Relaxed structures: TaW3Se8

The amount of P in TaW3Se8 was varied, by putting it in place of one Se atom (site 2 of 4) in cells of 36 and 12 atoms. In each cell the atoms and the lattice relaxed.

P substituting for Se (site 2 of 4) in TaW3Se8 (P-6m2), 4.17% P, relaxed in PBE+D3(BJ) (VASP):
{"group": "P31m", "cell": {"a": 5.747, "c": 25.274}, "sites": [["P", "1a", 0, 0, 0.0631], ["Se", "1a", 0, 0, 0.4312], ["Se", "1a", 0, 0, 0.5673], ["Se", "1a", 0, 0, 0.9352], ["Se", "2b", "1/3", "2/3", 0.068], ["Se", "2b", "1/3", "2/3", 0.4312], ["Se", "2b", "1/3", "2/3", 0.5673], ["Se", "2b", "1/3", "2/3", 0.937], ["Se", "3c", 0, 0.6661, 0.3133], ["Se", "3c", 0, 0.6665, 0.8179], ["Se", "3c", 0, 0.6667, 0.6856], ["Se", "3c", 0, 0.6688, 0.181], ["Ta", "3c", 0, 0.6667, 0.4992], ["W", "1a", 0, 0, 0.2474], ["W", "1a", 0, 0, 0.7518], ["W", "2b", "1/3", "2/3", 0.2469], ["W", "2b", "1/3", "2/3", 0.7518], ["W", "3c", 0, 0.6727, 0.0029]]}

P substituting for Se (site 2 of 4) in TaW3Se8 (P-6m2), 12.5% P, relaxed in PBE+D3(BJ) (VASP):
12
Lattice="3.3138 0 0 -1.6569 2.8698 0 0 0 25.0686" pbc="T T T"
W 0 0 0.178
P 0 1.913 1.651
Se 0 0 4.456
W 0 1.913 6.134
Se 0 0 7.807
Se 0 1.913 10.78
Ta 0 0 12.5
Se 0 1.913 14.222
Se 0 0 17.202
W 0 1.913 18.875
Se 0 0 20.548
Se 0 1.913 23.526
